Relaxed structures: HfSSe

One point defect at a time was put into a sheet of HfSSe: Se vacancy; S-on-Se antisite. The perfect cell has 36 atoms. Its lattice was held, and the atoms relaxed.

A sheet of HfSSe, relaxed in r2SCAN (VASP):
36
Lattice="6.4033 11.1066 0 -12.8066 0 0 0 0 16.2384" pbc="T T F"
Se -5.343 1.851 6.526
Se 1.061 1.851 6.526
Se -5.343 5.553 6.526
Se 1.061 5.553 6.526
Se -5.343 9.256 6.526
Se 1.061 9.256 6.526
S -8.532 0 6.733
S -2.129 0 6.733
S -8.532 3.702 6.733
S -2.129 3.702 6.733
S -8.532 7.404 6.733
S -2.129 7.404 6.733
Hf -6.403 0 8.119
Hf 0 0 8.119
Hf -9.605 1.851 8.119
Hf -3.202 1.851 8.119
Hf -6.403 3.702 8.119
Hf 0 3.702 8.119
Hf -3.202 5.553 8.119
Hf 3.202 5.553 8.119
Hf -6.403 7.404 8.119
Hf 0 7.404 8.119
Hf -3.202 9.256 8.119
Hf 3.202 9.256 8.119
S -10.678 0 9.505
S -4.274 0 9.505
S -4.274 3.702 9.505
S 2.129 3.702 9.505
S -4.274 7.404 9.505
S 2.129 7.404 9.505
Se -7.464 1.851 9.713
Se -1.061 1.851 9.713
Se -7.464 5.553 9.713
Se -1.061 5.553 9.713
Se -7.464 9.256 9.713
Se -1.061 9.256 9.713

A neutral Se vacancy in a sheet of HfSSe, 36-atom cell, spin-polarized, relaxed in r2SCAN (VASP):
35
Lattice="6.4033 11.1066 0 -12.8066 0 0 0 0 16.2384" pbc="T T F"
Se -5.333 5.563 6.407
Se 1.07 9.246 6.407
Se -5.275 1.851 6.478
Se 0.993 5.482 6.541
Se -5.41 9.327 6.541
S -8.562 7.355 6.691
S -2.159 7.454 6.691
S -8.529 0.082 6.755
S -8.529 3.62 6.755
S -2.055 3.725 6.771
S 4.348 11.084 6.771
Hf -3.167 1.851 8.099
Hf -6.316 3.732 8.065
Hf 3.182 5.522 8.079
Hf -3.263 5.622 8.072
Hf -6.427 7.311 8.072
Hf -0.024 7.497 8.072
Hf 3.14 9.187 8.072
Hf -3.222 9.287 8.079
Hf 0.087 11.077 8.065
Hf -9.277 1.851 8.337
Hf -0.155 3.985 8.349
Hf -6.558 10.824 8.349
S -10.723 0.089 9.417
S 2.083 3.613 9.417
S -4.26 3.712 9.477
S -4.288 7.424 9.472
S 2.115 7.385 9.472
S 2.144 11.097 9.477
Se -0.997 1.851 9.67
Se -7.475 5.535 9.693
Se -1.071 9.274 9.693
Se -7.285 1.851 9.822
Se -1.158 5.707 9.832
Se 5.246 9.102 9.832

A neutral Se vacancy in a sheet of HfSSe, 36-atom cell, spin-polarized, relaxed in PBEsol (GPAW):
35
Lattice="6.3155 10.9643 0 -12.6311 0 0 0 0 16.2384" pbc="T T F"
Se -5.26 5.493 6.378
Se 1.056 9.126 6.378
Se -5.195 1.827 6.451
Se 0.977 5.411 6.523
Se -5.338 9.208 6.523
S -8.419 0.085 6.733
S -8.419 3.57 6.733
S -2.024 3.678 6.747
S -8.448 7.255 6.663
S -2.133 7.364 6.663
S 4.292 10.941 6.747
Hf -3.116 1.827 8.101
Hf -6.227 3.683 8.056
Hf 3.134 5.447 8.084
Hf -3.218 5.551 8.065
Hf -6.341 7.216 8.067
Hf -0.026 7.403 8.067
Hf 3.097 9.068 8.065
Hf -3.181 9.172 8.084
Hf 0.088 10.936 8.056
Hf -9.151 1.827 8.342
Hf -0.151 3.935 8.352
Hf -6.467 10.684 8.352
S -10.574 0.085 9.458
S 2.057 3.57 9.458
S -4.201 3.664 9.499
S -4.229 7.326 9.497
S 2.087 7.293 9.497
S 2.115 10.955 9.499
Se -0.987 1.827 9.703
Se -7.37 5.463 9.712
Se -1.054 9.156 9.712
Se -7.166 1.827 9.836
Se -1.152 5.649 9.847
Se 5.164 8.97 9.847

A neutral S-on-Se antisite in a sheet of HfSSe, 36-atom cell, relaxed in r2SCAN (VASP):
36
Lattice="6.4033 11.1066 0 -12.8066 0 0 0 0 16.2384" pbc="T T F"
Se -5.342 1.851 6.516
Se 1.059 5.533 6.522
Se -5.343 5.554 6.515
Se -5.344 9.276 6.522
Se 1.06 9.255 6.515
S -8.546 0.011 6.729
S -2.113 0.008 6.73
S 1.06 1.851 6.727
S -8.546 3.691 6.729
S -2.113 3.694 6.73
S -8.532 7.405 6.722
S -2.129 7.404 6.722
Hf -6.407 0.002 8.107
Hf 0.011 0.019 8.126
Hf -9.626 1.851 8.124
Hf -3.201 1.851 8.116
Hf -6.407 3.7 8.107
Hf 0.011 3.684 8.126
Hf -3.197 5.551 8.107
Hf 3.201 5.553 8.114
Hf -6.403 7.408 8.105
Hf 0.001 7.4 8.105
Hf -3.202 9.256 8.114
Hf 3.206 9.258 8.107
S -4.279 3.704 9.493
S 2.136 3.716 9.521
S -4.274 7.401 9.491
S 2.13 7.408 9.491
S -4.267 11.093 9.521
S 2.125 11.105 9.493
Se -7.467 1.851 9.706
Se -1.076 1.851 9.729
Se -7.46 5.557 9.699
Se -1.06 5.552 9.706
Se -7.463 9.257 9.706
Se -1.057 9.252 9.699

A neutral S-on-Se antisite in a sheet of HfSSe, 36-atom cell, relaxed in PBEsol (GPAW):
36
Lattice="6.3155 10.9643 0 -12.6311 0 0 0 0 16.2384" pbc="T T F"
Se -5.268 1.827 6.495
Se -5.269 5.482 6.495
Se 1.044 5.465 6.5
Se 1.046 9.137 6.495
Se -5.271 9.154 6.5
S -8.428 0.011 6.704
S -2.088 0.006 6.705
S 1.046 1.827 6.702
S -8.428 3.644 6.704
S -2.088 3.649 6.705
S -8.417 7.31 6.698
S -2.102 7.31 6.698
Hf -6.319 0.002 8.108
Hf 0.01 0.017 8.122
Hf -9.492 1.827 8.122
Hf -3.157 1.827 8.116
Hf 0.01 3.638 8.122
Hf -6.319 3.653 8.108
Hf -3.154 5.48 8.108
Hf 3.157 5.481 8.114
Hf -6.315 7.313 8.107
Hf 0 7.306 8.107
Hf -3.159 9.138 8.114
Hf 3.162 9.139 8.108
S -4.218 3.656 9.519
S 2.108 3.668 9.543
S -4.213 7.306 9.518
S 2.102 7.313 9.518
S -4.207 10.951 9.543
S 2.098 10.963 9.519
Se -7.365 1.827 9.729
Se -1.061 1.827 9.747
Se -7.359 5.485 9.722
Se -1.046 5.481 9.728
Se -7.361 9.139 9.728
Se -1.044 9.134 9.722
